Computed properties of LaLuIn2O6 (R32)

LaLuIn2O6 was modelled from LaBiAl2O6 (R32; itself made from LaAlO3 by substitution) by replacing Al by In, then replacing Bi by Lu.

How was it computed?
The DFT code relaxed the cell in PBEsol, with the DFT code's soft PAW datasets, plane waves to 420 eV, Gaussian smearing of 0.02 eV. That geometry also served for the hybrid HSE06. A copy was also relaxed with the machine-learned potential MACE-MPA-0 and r2SCAN.

Computing times, on virtual CPUs of a shared Intel Xeon (Granite Rapids) server
Method | k-points | One run
PBEsol | 6×6×6 | 73 s on 1 CPU
r2SCAN | 6×6×6 | 45 s on 1 CPU
HSE06 | 3×3×3 | 1.9 min on 1 CPU
MACE-MPA-0 | n/a | under 1 s on 1 CPU
One run is the wall time to compute the 10-atom cell from scratch, at fixed geometry with those k-points, plus any analysis of its bands, orbitals and charges, which differs between methods.

A machine-learned potential finds that this structure, once disturbed, distorts and gains at least 69 meV per atom.

What does the calculation predict?
Property | Method and value
Band gap (eV) | PBEsol gives 2.66, HSE06 gives 4.21, r2SCAN gives 3.32
Formation energy (eV/atom) | PBEsol gives −2.456, MACE-MPA-0 gives −2.588
Volume per atom (Å³) | PBEsol gives 13.43, MACE-MPA-0 gives 13.87, r2SCAN gives 13.54
Highest TO phonon at Γ (cm⁻¹) | PBEsol gives 631, MACE-MPA-0 gives 611, r2SCAN gives 652

In PBEsol the gap is indirect; the valence edge is mainly O p.

What is known of its stability?
At 0 K, PBEsol finds it unstable, with imaginary vibration at the zone centre (down to 166i cm⁻¹).

Where are the atoms?
{"space_group": "R32 (No. 155, hexagonal axes)", "abc_angstrom": [5.793, 5.793, 13.861], "angles": [90, 90, 120], "sites": [["O", "9d", 0, 0.3953, 0], ["O", "9e", 0, 0.6314, 0.5], ["In", "6c", 0, 0, 0.2488], ["La", "3a", 0, 0, 0], ["Lu", "3b", 0, 0, 0.5]]}

La has 3 O at 2.29 Å; Lu has 3 O at 2.14 Å; In has 6 O at 2.13 to 2.16 Å.